Computed properties of Mg2Cd2HgS5 (Cm)

The starting structure is that of CdS (F-43m), with 2/5 of the Cd replaced by Mg and 1/5 of the Cd replaced by Hg in one ordered arrangement.

Structure relaxed by HSE06 in our DFT code. Also run on that structure: rSCAN (VASP). Relaxed separately: r2SCAN (our DFT code) and the machine-learned potential MACE-MPA-0.

Computing times, on virtual CPUs of a shared AMD EPYC server
Method | k-points | One run
HSE06 (our DFT code) | 7×5×3 | 98 s on 4 CPUs
HSE06 (VASP) | 4×3×2 | not given
r2SCAN (our DFT code) | 7×5×3 | 2.5 min on 1 CPU
rSCAN (VASP) | 7×5×3 | not given
OFR2 (VASP) | 7×5×3 | not given
HISS (our DFT code) | 4×3×2 | 2.2 min on 1 CPU
MACE-MPA-0 | n/a | under 1 s on 1 CPU
One run is the wall time to compute the 10-atom cell from scratch, at fixed geometry with those k-points, plus any analysis of its bands, orbitals and charges, which differs between methods. Semilocal runs correct the energies, forces and stresses of HSE06 (VASP) and HISS (our DFT code) for a coarse k-mesh, and a single run's time leaves them out.

Spin-orbit coupling is left out of the properties listed below, though the crystal holds Hg. The formation energy's elemental references include the S8 molecule.

The crystal is monoclinic (Cm). Its primitive cell in extended XYZ format, in Å:
10
Lattice="0 -4.113 0 -1.5735 0 5.5625 -9.0869 2.0565 -5.5737" pbc="T T T"
Mg -9.066 -2.056 -5.554
Mg -6.737 -2.056 1.105
S -9.448 0 -4.259
S -8.312 -2.056 -0.78
S -5.531 0 -3.159
S -4.42 -2.056 0.315
S -3.088 0 3.673
Cd -7.906 0 -2.226
Cd -2.741 -2.056 2.221
Hg -3.96 0 -1.138

Mg has 4 S at 2.45 to 2.46 Å; Cd has 4 S at 2.54 to 2.55 Å; Hg has 4 S at 2.56 Å.

Band gap (eV): HSE06 gives 2.32, r2SCAN gives 1.77, rSCAN gives 1.75
Formation energy (eV/atom): HSE06 gives −0.991, r2SCAN gives −1.039, MACE-MPA-0 gives −0.852
Volume per atom (Å³): HSE06 gives 24.40, r2SCAN gives 24.36, MACE-MPA-0 gives 25.14
Bulk modulus (GPa): MACE-MPA-0 gives 52
Harmonic-mean electron mass (m_e): r2SCAN gives 0.211
Harmonic-mean hole mass (m_e): r2SCAN gives 0.53

In HSE06 the gap is direct; the valence edge is mainly S p; the conduction edge is mainly S s, Hg s and Cd s.

At 0 K, PBEsol in our DFT code finds no imaginary vibration at the zone centre.